Relaxed structures: MgLaPt2Al2

In MgLaPt2Al2, one Mg atom in 6 was replaced by Mn or Cd. All runs used one cell of 36 atoms, in which the atoms and the lattice relaxed.

MgLaPt2Al2 (P-3m1), relaxed in PBEsol (VASP):
{"group": "P-3m1", "cell": {"a": 4.387, "c": 6.946}, "sites": [["Al", "2d", "1/3", "2/3", 0.3228], ["La", "1a", 0, 0, 0], ["Mg", "1b", 0, 0, 0.5], ["Pt", "2d", "1/3", "2/3", 0.7063]]}

Mn substituting for Mg in MgLaPt2Al2 (P-3m1), 1 in 6, spin-polarized, relaxed in r2SCAN (VASP):
{"group": "P-31m", "cell": {"a": 7.574, "c": 14.238}, "sites": [["Al", "6k", 0, 0.3288, 0.4158], ["Al", "6k", 0, 0.3333, 0.913], ["La", "2e", 0, 0, 0.2521], ["La", "4h", "1/3", "2/3", 0.2522], ["Mg", "1a", 0, 0, 0], ["Mg", "2c", "1/3", "2/3", 0], ["Mg", "2d", "1/3", "2/3", 0.5], ["Mn", "1b", 0, 0, 0.5], ["Pt", "6k", 0, 0.3333, 0.1012], ["Pt", "6k", 0, 0.3352, 0.6015]]}

Mn substituting for Mg in MgLaPt2Al2 (P-3m1), 1 in 6, spin-polarized, relaxed in PBEsol (VASP):
{"group": "P-31m", "cell": {"a": 7.574, "c": 13.874}, "sites": [["Al", "6k", 0, 0.3261, 0.4149], ["Al", "6k", 0, 0.3333, 0.91], ["La", "2e", 0, 0, 0.2524], ["La", "4h", "1/3", "2/3", 0.2526], ["Mg", "1a", 0, 0, 0], ["Mg", "2c", "1/3", "2/3", 0], ["Mg", "2d", "1/3", "2/3", 0.5], ["Mn", "1b", 0, 0, 0.5], ["Pt", "6k", 0, 0.3333, 0.1027], ["Pt", "6k", 0, 0.3364, 0.6037]]}

Cd substituting for Mg in MgLaPt2Al2 (P-3m1), 1 in 6, relaxed in r2SCAN (VASP):
{"group": "P-31m", "cell": {"a": 7.586, "c": 14.308}, "sites": [["Al", "6k", 0, 0.3334, 0.9138], ["Al", "6k", 0, 0.3335, 0.4134], ["Cd", "1b", 0, 0, 0.5], ["La", "2e", 0, 0, 0.2497], ["La", "4h", "1/3", "2/3", 0.2499], ["Mg", "1a", 0, 0, 0], ["Mg", "2c", "1/3", "2/3", 0], ["Mg", "2d", "1/3", "2/3", 0.5], ["Pt", "6k", 0, 0.3332, 0.101], ["Pt", "6k", 0, 0.3361, 0.6024]]}

Cd substituting for Mg in MgLaPt2Al2 (P-3m1), 1 in 6, relaxed in PBEsol (VASP):
{"group": "P-31m", "cell": {"a": 7.599, "c": 13.916}, "sites": [["Al", "6k", 0, 0.333, 0.4114], ["Al", "6k", 0, 0.3333, 0.9112], ["Cd", "1b", 0, 0, 0.5], ["La", "2e", 0, 0, 0.25], ["La", "4h", "1/3", "2/3", 0.2499], ["Mg", "1a", 0, 0, 0], ["Mg", "2c", "1/3", "2/3", 0], ["Mg", "2d", "1/3", "2/3", 0.5], ["Pt", "6k", 0, 0.3332, 0.1026], ["Pt", "6k", 0, 0.3361, 0.6044]]}
